NaPS2 (Cc)

NaPS2 was modelled from NaAsS2 (Cc) by replacing As by P.

The geometry is from r2SCAN (our DFT code, 500 eV cutoff) under symmetry constraints. Single-point runs followed with the hybrid HSE06 (our DFT code) and TASK (VASP). Values from PBEsol (VASP) follow a separate relaxation.

Computing times, on virtual CPUs of a shared AMD EPYC server
Method | k-points | One run
r2SCAN (our DFT code) | 5×5×5 | 58 s on 1 CPU
PBEsol (VASP) | 5×5×5 | not given
r2SCAN+D3(BJ) (our DFT code) | 5×5×5 | 38 s on 1 CPU
TASK (VASP) | 5×5×5 | not given
B1WC (VASP) | 3×3×3 | not given
HSE06 (our DFT code) | 3×3×3 | 41 s on 1 CPU
One run is the wall time to compute the 8-atom cell from scratch, at fixed geometry with those k-points, plus any analysis of its bands, orbitals and charges, which differs between methods.

The formation energy's elemental references include orthorhombic P and the S8 molecule. TASK is a meta-GGA for band gaps, whose exchange depends strongly on the kinetic energy density, with LDA correlation.

data_NaPS2
_symmetry_space_group_name_H-M 'Cc'
_symmetry_Int_Tables_number 9
_cell_length_a 12.467
_cell_length_b 5.754
_cell_length_c 5.545
_cell_angle_alpha 90
_cell_angle_beta 112.01
_cell_angle_gamma 90
loop_
_atom_site_label
_atom_site_fract_x
_atom_site_fract_y
_atom_site_fract_z
Na1 0.001 0.2314 0.9972
S1 0.031 0.7287 0.0227
S2 0.2507 0.3449 0.3046
P1 0.2081 0.7017 0.1496

Na has 6 S at 2.80 to 3.01 Å; P has 3 S at 2.06 to 2.21 Å.

At 0 K, r2SCAN finds no imaginary vibration at the zone centre.

Property | r2SCAN | HSE06 | PBEsol | TASK
Band gap (eV) | 1.89 | 2.54 | 1.63 | 2.26
Formation energy (eV/atom) | −0.741 | n/a | −0.622 | n/a
Volume per atom (Å³) | 23.05 | n/a | 22.33 | n/a
Mean static permittivity | 7.0 | n/a | 7.7 | n/a
Harmonic-mean electron mass (m_e) | 0.875 | n/a | 0.740 | 0.934
Harmonic-mean hole mass (m_e) | 1.13 | n/a | 1.09 | 1.14
Long-wavelength refractive index | 2.15 | n/a | 2.29 | n/a

In r2SCAN the gap is nearly direct; the valence edge is mainly S p and P p; the conduction edge is mainly P p and S p.